Relaxed structures: UAsTe

Films of UAsTe with (100) faces were cut to different thicknesses. Each has the bulk's composition, and bare surfaces. The in-plane lattice was held at the bulk's, and all atoms relaxed.

The (100) surface of UAsTe (P4/nmm), 4.1 Å film, spin-polarized, relaxed in PBEsol (our DFT code):
6
Lattice="4.0752 0 0 0 8.6293 0 0 0 15.0374" pbc="T T F"
Te 0 3.71 6.084
As 2.038 8.063 6.336
U 2.038 1.978 7.511
U 0 6.651 7.526
As 0 0.567 8.702
Te 2.038 4.919 8.954

The (100) surface of UAsTe (P4/nmm), 4.1 Å film, spin-polarized, relaxed in LDA (our DFT code):
6
Lattice="4.0633 0 0 0 8.4822 0 0 0 15.0374" pbc="T T F"
Te 0 3.67 6.086
As 2.032 7.906 6.348
U 2.032 1.952 7.501
U 0 6.53 7.537
As 0 0.576 8.69
Te 2.032 4.812 8.952

The (100) surface of UAsTe (P4/nmm), 6.1 Å film, spin-polarized, relaxed in PBEsol (our DFT code):
9
Lattice="4.0752 0 0 0 8.6293 0 0 0 17.0749" pbc="T T F"
Te 0 3.29 6.433
U 0 6.47 6.649
As 2.038 8.509 6.631
As 0 0.013 8.537
U 2.038 2.267 8.537
Te 2.038 5.386 8.537
U 0 6.47 10.426
As 2.038 8.509 10.444
Te 0 3.29 10.642

The (100) surface of UAsTe (P4/nmm), 6.1 Å film, spin-polarized, relaxed in LDA (our DFT code):
9
Lattice="4.0633 0 0 0 8.4822 0 0 0 17.0749" pbc="T T F"
Te 0 3.228 6.443
As 2.032 8.369 6.631
U 0 6.354 6.653
As 0 0.016 8.537
U 2.032 2.222 8.537
Te 2.032 5.311 8.537
U 0 6.354 10.422
As 2.032 8.369 10.444
Te 0 3.228 10.632

The (100) surface of UAsTe (P4/nmm), 8.1 Å film, spin-polarized, relaxed in PBEsol (our DFT code):
12
Lattice="4.0752 0 0 0 8.6293 0 0 0 19.1123" pbc="T T F"
Te 0 3.418 6.304
As 2.038 8.413 6.414
U 0 6.542 6.824
U 2.038 2.116 8.186
As 0 8.606 8.724
Te 2.038 5.447 8.78
Te 0 3.183 10.332
As 2.038 0.024 10.388
U 0 6.514 10.927
U 2.038 2.087 12.288
As 0 0.216 12.698
Te 2.038 5.211 12.809

The (100) surface of UAsTe (P4/nmm), 8.1 Å film, spin-polarized, relaxed in LDA (our DFT code):
12
Lattice="4.0633 0 0 0 8.4822 0 0 0 19.1123" pbc="T T F"
Te 0 3.348 6.316
As 2.032 8.265 6.419
U 0 6.425 6.833
U 2.032 2.086 8.195
As 0 8.46 8.732
Te 2.032 5.358 8.78
Te 0 3.124 10.332
As 2.032 0.022 10.38
U 0 6.396 10.917
U 2.032 2.058 12.279
As 0 0.218 12.693
Te 2.032 5.135 12.797

The (100) surface of UAsTe (P4/nmm), 8.1 Å film, spin-polarized, relaxed in r2SCAN (VASP):
12
Lattice="4.1427 0 0 0 9.1387 0 0 0 19.1123" pbc="T T F"
Te 0 3.614 6.273
As 2.071 8.903 6.444
U 0 6.936 6.805
U 2.071 2.231 8.129
As 0 9.103 8.695
Te 2.071 5.787 8.789
Te 0 3.352 10.323
As 2.071 0.035 10.418
U 0 6.908 10.984
U 2.071 2.203 12.307
As 0 0.236 12.669
Te 2.071 5.525 12.84

The (100) surface of UAsTe (P4/nmm), 10.2 Å film, spin-polarized, relaxed in PBEsol (our DFT code):
15
Lattice="4.0752 0 0 0 8.6293 0 0 0 21.1497" pbc="T T F"
Te 0 3.374 6.401
As 2.038 8.481 6.359
U 0 6.645 6.784
U 2.038 2.077 8.308
Te 2.038 5.338 8.617
As 0 0.023 8.755
As 2.038 0.043 10.575
Te 0 3.093 10.575
U 0 6.451 10.575
As 0 0.023 12.395
Te 2.038 5.338 12.533
U 2.038 2.077 12.841
U 0 6.645 14.366
Te 0 3.374 14.749
As 2.038 8.481 14.79

The (100) surface of UAsTe (P4/nmm), 10.2 Å film, spin-polarized, relaxed in LDA (our DFT code):
15
Lattice="4.0633 0 0 0 8.4822 0 0 0 21.1497" pbc="T T F"
Te 0 3.319 6.423
As 2.032 8.338 6.357
U 0 6.535 6.795
U 2.032 2.036 8.319
Te 2.032 5.263 8.616
As 0 0.02 8.767
As 2.032 0.036 10.575
Te 0 3.038 10.575
U 0 6.317 10.575
As 0 0.02 12.383
Te 2.032 5.263 12.534
U 2.032 2.036 12.83
U 0 6.535 14.355
Te 0 3.319 14.727
As 2.032 8.338 14.793
